CdIn2SnO6 (R-3)

The starting structure is that of LaAlO3 (R-3c), with Al replaced by equal parts of Cd and Sn and La replaced by In in one ordered arrangement.

We optimised the atoms and lattice with plane-wave r2SCAN in our DFT code, keeping the symmetry. We then ran the hybrid HSE06 (our DFT code) on the result. For comparison we relaxed it with PBEsol (our DFT code).

Computing times, on virtual CPUs of a shared AMD EPYC server
Method | k-points | One run
r2SCAN (our DFT code) | 5×5×5 | 21 s on 1 CPU
PBEsol (our DFT code) | 5×5×5 | 14 s on 1 CPU
mBJ (VASP) | 5×5×5 | not given
rMGGAC (VASP) | 5×5×5 | not given
HSE06 (our DFT code) | 3×3×3 | 35 s on 1 CPU
One run is the wall time to compute the 10-atom cell from scratch, at fixed geometry with those k-points, plus any analysis of its bands, orbitals and charges, which differs between methods. Semilocal runs correct the energies, forces and stresses of HSE06 (our DFT code) for a coarse k-mesh, and a single run's time leaves them out.

For the thermal conductivity, force constants were fitted to randomly displaced supercells, with k-meshes of their own, for the phonons' Boltzmann equation with three-phonon, four-phonon and isotope scattering. The crystal is perfect, ordered and at its 0 K volume, and conduction and scattering by electrons are left out. With r2SCAN or PBEsol, half of about 90 measured crystals came within a fifth and nine in ten within a factor of 2, not counting the softest and most anharmonic, for which no value is given. Heat that tunnels between modes is added, by Wigner's formula. A learned potential lacks long-range dipole forces, and is typically 10 to 25% from DFT. The HSE06 k-mesh is coarse, which can put its gap about 0.05 eV off.

Property | Method and value
Band gap (eV) | r2SCAN gives 1.54, HSE06 gives 2.52, PBEsol gives 0.89
Formation energy (eV/atom) | r2SCAN gives −1.657, PBEsol gives −1.488
Volume per atom (Å³) | r2SCAN gives 13.38, PBEsol gives 13.40
Mean lattice thermal conductivity at 300 K (W/(m K)) | r2SCAN gives 6.81

In r2SCAN the gap is nearly direct; the valence edge is mainly O p.

At 0 K, r2SCAN finds no imaginary vibration at the zone centre.

data_CdIn2SnO6
_symmetry_space_group_name_H-M 'R-3'
_symmetry_Int_Tables_number 148
_cell_length_a 5.598
_cell_length_b 5.598
_cell_length_c 14.793
_cell_angle_alpha 90
_cell_angle_beta 90
_cell_angle_gamma 120
loop_
_atom_site_label
_atom_site_fract_x
_atom_site_fract_y
_atom_site_fract_z
O1 0.0485 0.3799 0.0776
Cd1 0 0 0
In1 0 0 0.2943
Sn1 0 0 0.5